Relaxed structures: SnCu

The amount of As in SnCu was varied, by putting it in place of one Cu atom in cells of 32, 16 and 8 atoms. In each cell the atoms and the lattice relaxed.

SnCu (P63/mmc), relaxed in vdW-DF3-opt1 (Quantum ESPRESSO):
{"group": "P6_3/mmc", "cell": {"a": 4.134, "c": 5.006}, "sites": [["Cu", "2a", 0, 0, 0], ["Sn", "2c", "1/3", "2/3", 0.25]]}

SnCu (P63/mmc), relaxed in optB86b-vdW (VASP):
{"group": "P6_3/mmc", "cell": {"a": 4.158, "c": 5.039}, "sites": [["Cu", "2a", 0, 0, 0], ["Sn", "2c", "1/3", "2/3", 0.25]]}

As substituting for Cu in SnCu (P63/mmc), 6.25% As, relaxed in r2SCAN (our DFT code):
{"group": "P-3m1", "cell": {"a": 8.387, "c": 10.02}, "sites": [["As", "1a", 0, 0, 0], ["Cu", "1b", 0, 0, 0.5], ["Cu", "2c", 0, 0, 0.2506], ["Cu", "3e", 0, 0.5, 0], ["Cu", "3f", 0, 0.5, 0.5], ["Cu", "6i", 0.0044, 0.5022, 0.7476], ["Sn", "2d", "1/3", "2/3", 0.3788], ["Sn", "2d", "1/3", "2/3", 0.8733], ["Sn", "6i", 0.1665, 0.333, 0.6243], ["Sn", "6i", 0.1767, 0.3534, 0.1316]]}

As substituting for Cu in SnCu (P63/mmc), 6.25% As, relaxed in PBEsol (our DFT code):
{"group": "P-3m1", "cell": {"a": 8.341, "c": 9.958}, "sites": [["As", "1a", 0, 0, 0], ["Cu", "1b", 0, 0, 0.5], ["Cu", "2c", 0, 0, 0.2502], ["Cu", "3e", 0, 0.5, 0], ["Cu", "3f", 0, 0.5, 0.5], ["Cu", "6i", 0.0042, 0.5021, 0.7476], ["Sn", "2d", "1/3", "2/3", 0.379], ["Sn", "2d", "1/3", "2/3", 0.8733], ["Sn", "6i", 0.1664, 0.3328, 0.6244], ["Sn", "6i", 0.1765, 0.3529, 0.1312]]}

As substituting for Cu in SnCu (P63/mmc), 6.25% As, relaxed in r2SCAN+D3(BJ) (our DFT code):
{"group": "P-3m1", "cell": {"a": 8.329, "c": 9.944}, "sites": [["As", "1a", 0, 0, 0], ["Cu", "1b", 0, 0, 0.5], ["Cu", "2c", 0, 0, 0.2503], ["Cu", "3e", 0, 0.5, 0], ["Cu", "3f", 0, 0.5, 0.5], ["Cu", "6i", 0.0044, 0.5022, 0.7476], ["Sn", "2d", "1/3", "2/3", 0.3786], ["Sn", "2d", "1/3", "2/3", 0.8732], ["Sn", "6i", 0.1665, 0.333, 0.6243], ["Sn", "6i", 0.1766, 0.3531, 0.1316]]}

As substituting for Cu in SnCu (P63/mmc), 6.25% As, relaxed in HSE06 (our DFT code):
{"group": "P-3m1", "cell": {"a": 8.426, "c": 10.103}, "sites": [["As", "1a", 0, 0, 0], ["Cu", "1b", 0, 0, 0.5], ["Cu", "2c", 0, 0, 0.2497], ["Cu", "3e", 0, 0.5, 0], ["Cu", "3f", 0, 0.5, 0.5], ["Cu", "6i", 0.0046, 0.5023, 0.7477], ["Sn", "2d", "1/3", "2/3", 0.379], ["Sn", "2d", "1/3", "2/3", 0.8739], ["Sn", "6i", 0.1666, 0.3332, 0.6238], ["Sn", "6i", 0.1766, 0.3531, 0.1305]]}

As substituting for Cu in SnCu (P63/mmc), 6.25% As, relaxed in HSEsol (our DFT code):
{"group": "P-3m1", "cell": {"a": 8.325, "c": 9.959}, "sites": [["As", "1a", 0, 0, 0], ["Cu", "1b", 0, 0, 0.5], ["Cu", "2c", 0, 0, 0.2496], ["Cu", "3e", 0, 0.5, 0], ["Cu", "3f", 0, 0.5, 0.5], ["Cu", "6i", 0.0046, 0.5023, 0.7477], ["Sn", "2d", "1/3", "2/3", 0.3789], ["Sn", "2d", "1/3", "2/3", 0.8736], ["Sn", "6i", 0.1666, 0.3331, 0.6239], ["Sn", "6i", 0.1766, 0.3533, 0.1311]]}

As substituting for Cu in SnCu (P63/mmc), 12.5% As, relaxed in r2SCAN (our DFT code):
{"group": "C2/m", "cell": {"a": 10.04, "b": 8.408, "c": 8.927, "beta": 124.06}, "sites": [["As", "2a", 0, 0, 0], ["Cu", "2b", 0, 0.5, 0], ["Cu", "4f", 0.25, 0.25, 0.5], ["Cu", "4h", 0, 0.2557, 0.5], ["Cu", "4i", 0.2481, 0.5, 0.9927], ["Sn", "4i", 0.0395, 0.5, 0.3301], ["Sn", "4i", 0.049, 0, 0.3515], ["Sn", "8j", 0.2205, 0.2657, 0.1775]]}

As substituting for Cu in SnCu (P63/mmc), 12.5% As, relaxed in PBEsol (our DFT code):
{"group": "C2/m", "cell": {"a": 9.965, "b": 8.36, "c": 8.876, "beta": 123.99}, "sites": [["As", "2a", 0, 0, 0], ["Cu", "2b", 0, 0.5, 0], ["Cu", "4f", 0.25, 0.25, 0.5], ["Cu", "4h", 0, 0.2554, 0.5], ["Cu", "4i", 0.2483, 0.5, 0.9927], ["Sn", "4i", 0.0392, 0.5, 0.3303], ["Sn", "4i", 0.0492, 0, 0.351], ["Sn", "8j", 0.2203, 0.2654, 0.1772]]}

As substituting for Cu in SnCu (P63/mmc), 12.5% As, relaxed in r2SCAN+D3(BJ) (our DFT code):
{"group": "C2/m", "cell": {"a": 9.982, "b": 8.352, "c": 8.855, "beta": 124.09}, "sites": [["As", "2a", 0, 0, 0], ["Cu", "2b", 0, 0.5, 0], ["Cu", "4f", 0.25, 0.25, 0.5], ["Cu", "4h", 0, 0.2556, 0.5], ["Cu", "4i", 0.2481, 0.5, 0.9923], ["Sn", "4i", 0.0396, 0.5, 0.3305], ["Sn", "4i", 0.0486, 0, 0.351], ["Sn", "8j", 0.2204, 0.2655, 0.1769]]}

As substituting for Cu in SnCu (P63/mmc), 12.5% As, relaxed in HSE06 (our DFT code):
{"group": "C2/m", "cell": {"a": 10.106, "b": 8.424, "c": 8.998, "beta": 124.12}, "sites": [["As", "2a", 0, 0, 0], ["Cu", "2b", 0, 0.5, 0], ["Cu", "4f", 0.25, 0.25, 0.5], ["Cu", "4h", 0, 0.2572, 0.5], ["Cu", "4i", 0.2499, 0.5, 0.9946], ["Sn", "4i", 0.0394, 0.5, 0.3278], ["Sn", "4i", 0.0487, 0, 0.3505], ["Sn", "8j", 0.2197, 0.2651, 0.1784]]}

As substituting for Cu in SnCu (P63/mmc), 12.5% As, relaxed in HSEsol (our DFT code):
{"group": "C2/m", "cell": {"a": 9.975, "b": 8.331, "c": 8.884, "beta": 124.13}, "sites": [["As", "2a", 0, 0, 0], ["Cu", "2b", 0, 0.5, 0], ["Cu", "4f", 0.25, 0.25, 0.5], ["Cu", "4h", 0, 0.2567, 0.5], ["Cu", "4i", 0.2499, 0.5, 0.9945], ["Sn", "4i", 0.039, 0.5, 0.3282], ["Sn", "4i", 0.0487, 0, 0.3507], ["Sn", "8j", 0.2199, 0.2652, 0.1782]]}

As substituting for Cu in SnCu (P63/mmc), 25% As, relaxed in r2SCAN (our DFT code):
8
Lattice="4.1785 0 0 -2.0892 3.6187 0 0 0 10.8022" pbc="T T T"
As 0 0 0
Sn 0 2.412 1.698
Cu 0 0 2.908
Sn 2.089 1.206 4.137
Cu 0 0 5.401
Sn 0 2.412 6.665
Cu 0 0 7.894
Sn 2.089 1.206 9.104

As substituting for Cu in SnCu (P63/mmc), 25% As, relaxed in PBEsol (our DFT code):
8
Lattice="4.1586 0 0 -2.0793 3.6015 0 0 0 10.6998" pbc="T T T"
As 0 0 0
Sn 0 2.401 1.676
Cu 0 0 2.867
Sn 2.079 1.2 4.102
Cu 0 0 5.35
Sn 0 2.401 6.598
Cu 0 0 7.833
Sn 2.079 1.2 9.023

As substituting for Cu in SnCu (P63/mmc), 25% As, relaxed in vdW-DF3-opt1 (Quantum ESPRESSO):
8
Lattice="4.1646 0 0 -2.0823 3.6066 0 0 0 10.8317" pbc="T T T"
As 0 0 0
Sn 0 2.404 1.697
Cu 0 0 2.918
Sn 2.082 1.202 4.158
Cu 0 0 5.416
Sn 0 2.404 6.674
Cu 0 0 7.913
Sn 2.082 1.202 9.135

As substituting for Cu in SnCu (P63/mmc), 25% As, relaxed in optB86b-vdW (VASP):
8
Lattice="4.195 0 0 -2.0975 3.633 0 0 0 10.8554" pbc="T T T"
As 0 0 0
Sn 0 2.422 1.696
Cu 0 0 2.915
Sn 2.098 1.211 4.165
Cu 0 0 5.428
Sn 0 2.422 6.69
Cu 0 0 7.94
Sn 2.098 1.211 9.159

As substituting for Cu in SnCu (P63/mmc), 25% As, relaxed in r2SCAN+D3(BJ) (our DFT code):
8
Lattice="4.1465 0 0 -2.0732 3.591 0 0 0 10.7439" pbc="T T T"
As 0 0 0
Sn 0 2.394 1.687
Cu 0 0 2.89
Sn 2.073 1.197 4.116
Cu 0 0 5.372
Sn 0 2.394 6.628
Cu 0 0 7.854
Sn 2.073 1.197 9.057

As substituting for Cu in SnCu (P63/mmc), 25% As, relaxed in HSE06 (our DFT code):
8
Lattice="4.2152 0 0 -2.1076 3.6505 0 0 0 10.7545" pbc="T T T"
As 0 0 0
Sn 0 2.434 1.668
Cu 0 0 2.868
Sn 2.108 1.217 4.119
Cu 0 0 5.377
Sn 0 2.434 6.636
Cu 0 0 7.886
Sn 2.108 1.217 9.086

As substituting for Cu in SnCu (P63/mmc), 25% As, relaxed in HSEsol (our DFT code):
8
Lattice="4.1563 0 0 -2.0782 3.5995 0 0 0 10.6601" pbc="T T T"
As 0 0 0
Sn 0 2.4 1.664
Cu 0 0 2.849
Sn 2.078 1.2 4.08
Cu 0 0 5.33
Sn 0 2.4 6.58
Cu 0 0 7.811
Sn 2.078 1.2 8.996
